Relaxed structures: CoFe

Films of CoFe with (010) faces were cut to different thicknesses. Each has the bulk's composition, and bare surfaces. Indices refer to the conventional cell of the ordered crystal (P21/m). On the cubic axes of the simpler crystal in which Fe and Co aren't told apart, (010) is of the type {110}. The in-plane lattice was held at the bulk's, and all atoms relaxed.

The (010) surface of CoFe (P21/m), 6.0 Å film, spin-polarized, relaxed in PBE (Quantum ESPRESSO):
6
Lattice="4.7024 -0.0029 0 -0.4492 2.4314 0 0 0 17.0047" pbc="T T F"
Fe 1.685 0.311 6.491
Co 3.814 1.52 6.571
Co 0.45 0.913 8.502
Fe 2.554 2.122 8.502
Co 3.814 1.52 10.434
Fe 1.685 0.311 10.513

The (010) surface of CoFe (P21/m), 10.0 Å film, spin-polarized, relaxed in PBE (Quantum ESPRESSO):
10
Lattice="4.7024 -0.0029 0 -0.4492 2.4314 0 0 0 21.0095" pbc="T T F"
Fe 1.685 0.309 6.498
Co 3.809 1.523 6.57
Co 0.447 0.898 8.485
Fe 2.56 2.126 8.496
Fe 1.687 0.309 10.505
Co 3.818 1.535 10.505
Co 0.447 0.898 12.524
Fe 2.56 2.126 12.514
Co 3.809 1.523 14.439
Fe 1.685 0.309 14.511
